Crystal record: HfZr2Se3S3 (P1)

This crystal was modelled from HfZr2Se6 (P-31m) by replacing 50% of the Se by S in an ordered pattern.

Method
The geometry is from r2SCAN+D3(BJ) (our DFT code, 500 eV cutoff). Single-point runs followed with G0W0@HSE06 (VASP).

Computing times, on virtual CPUs of a shared Intel Xeon server
Method | k-points | One run
r2SCAN+D3(BJ) (our DFT code) | 5×5×5 | 4 min on 2 CPUs
r2SCAN+D3(BJ) (VASP) | 5×5×5 | not given
r2SCAN+D3(BJ) (our DFT code, second run) | 5×5×5 | 5.6 min on 4 CPUs
SCAN+rVV10 (VASP) | 5×5×5 | not given
HSE06+D3 (VASP) | 2×2×2 | not given
DD-r2SCANH+SOC (our DFT code) | 3×3×3 | 17 min on 6 CPUs
G0W0@HSE06 (VASP) | 2×2×2 | not given
evGW0@PBEsol (VASP) | 2×2×2 | not given
One run is the wall time to compute the 9-atom cell from scratch, at fixed geometry with those k-points, plus any analysis of its bands, orbitals and charges, which differs between methods. One run of DD-r2SCANH+SOC (our DFT code) leaves out the run for its permittivity. Semilocal runs correct the energies, forces and stresses of HSE06+D3 (VASP) for a coarse k-mesh, and a single run's time leaves them out.

The G0W0@HSE06 gap is rough, as its basis and k-mesh aren't fully converged. The formation energy's elemental references include the S8 molecule.

Structure
The crystal is triclinic (P1). Its primitive cell in JSON:
{"lattice_angstrom": [[6.4356, 0.0003, 0.0138], [-3.2175, 5.5693, 0.0248], [0.0127, 0.0338, 6.064]], "species": ["Se", "Se", "Se", "S", "S", "S", "Zr", "Zr", "Hf"], "fractional": [[0.3304, 0.9971, 0.2596], [0.6698, 0.0007, 0.7354], [0.6662, 0.6676, 0.2593], [0.9952, 0.3255, 0.2299], [0.0026, 0.6751, 0.7644], [0.3347, 0.3328, 0.7639], [0.3273, 0.6606, 0.9959], [0.6699, 0.3368, 0.9952], [0.0039, 0.0038, 0.9963]]}

Properties
Band gap (eV): r2SCAN+D3(BJ) gives 0.91, G0W0@HSE06 gives 1.58
Formation energy (eV/atom): r2SCAN+D3(BJ) gives −1.726
Volume per atom (Å³): r2SCAN+D3(BJ) gives 24.15
Harmonic-mean hole mass (m_e): r2SCAN+D3(BJ) gives 0.66

In r2SCAN+D3(BJ) the gap is indirect; the valence edge is mainly Se p and S p; the conduction edge is mainly Zr d and Hf d. The self-consistent evGW0@PBEsol in the program VASP gives a band gap of 1.47 eV. Local-orbital rev-vdW-DF2 in the program CP2K disagrees on the band gap, giving 0.49 eV. LDA in the program GPAW disagrees on the band gap, giving 0.51 eV.

Stability
At 0 K, r2SCAN+D3(BJ) finds no imaginary vibration at the zone centre.